Computed properties of BaMgAu (P-6m2)

BaMgAu was derived from BaMgAg (P-6m2) by replacing Ag by Au.

Our DFT code relaxed the cell in r2SCAN, with our DFT code's soft PAW datasets, plane waves to 500 eV, Gaussian smearing of 0.1 eV. A copy was also relaxed with the hybrid HSE06 (our DFT code).

Computing times, on virtual CPUs of a shared AMD EPYC server
Method | k-points | One run
r2SCAN (our DFT code) | 9×9×9 | 41 s on 1 CPU
r2SCAN (VASP) | 9×9×9 | not given
revTPSS (VASP) | 9×9×9 | not given
HSE06 (our DFT code) | 7×7×7 | 60 s on 2 CPUs
One run is the wall time to compute the 3-atom cell from scratch, at fixed geometry with those k-points, plus any analysis of its bands, orbitals and charges, which differs between methods.

The plasma energy is the unscreened one, from the bands' slopes on the Fermi surface, which was sampled on a fine grid of its own, and not on the k-mesh. It is not the plasmon's energy, which is shifted by transitions between bands. Among metals that have been measured, Drude fits to optical data mostly come within 10% of such values for simple and noble metals. They are up to about 40% lower for transition metals and their compounds, and lower still for strongly correlated ones. The mean over directions is a root mean square. Spin-orbit coupling can matter with Au: in tests on metals with 5d elements, it lowered the plasma energy by 5% typically and 17% at most. The product ρλ of resistivity and mean free path follows from the Fermi surface alone, which was sampled on a fine grid of its own, and not on the k-mesh. It assumes one mean free path λ for all electrons, and gives neither ρ nor λ by itself. The smaller it is, the less resistivity a thin film's or wire's surfaces add. As a guide to real films it is rough: among metals that have been measured, fits to resistivity against thickness match it for some, and are larger for most, at times tenfold. The mean over directions is a harmonic one. Spin-orbit coupling can matter with Au: in tests on W and Pt, it raised ρλ by 10 to 25%. HSE06 tends to make a metal's bands too wide and its moments too large, so a GGA is often nearer to measurement.

Property | r2SCAN | HSE06
Formation energy (eV/atom) | −0.518 | −0.475
Volume per atom (Å³) | 31.50 | 31.94
Drude plasma energy (mean over directions), in eV | 4.16 | n/a
Resistivity times mean free path, ρλ (mean over directions), in 10⁻¹⁶ Ω m² | 18.6 | n/a

It has no band gap in r2SCAN. It has none in HSE06 either. Local-orbital BLYP in the program SIESTA disagrees on the formation energy, giving −0.710 eV/atom. LDA in the program VASP disagrees on the volume per atom, giving 28.59 Å³.

A sample of this composition has been made, with a cell that fits Pnma (Reimann et al., 2023).

At 0 K, r2SCAN finds no imaginary vibration at the zone centre, though PBEsol in our DFT code finds an imaginary vibration in a supercell of 648 atoms, which may only come from too few k-points.

The crystal is hexagonal (P-6m2). Its primitive cell in JSON:
{"lattice_angstrom": [[4.7671, 0.0, 0.0], [-2.3836, 4.1285, 0.0], [0.0, 0.0, 4.8014]], "species": ["Mg", "Au", "Ba"], "fractional": [[0.3333, 0.6667, 0.5], [0.6667, 0.3333, 0.5], [0.0, 0.0, 0.0]]}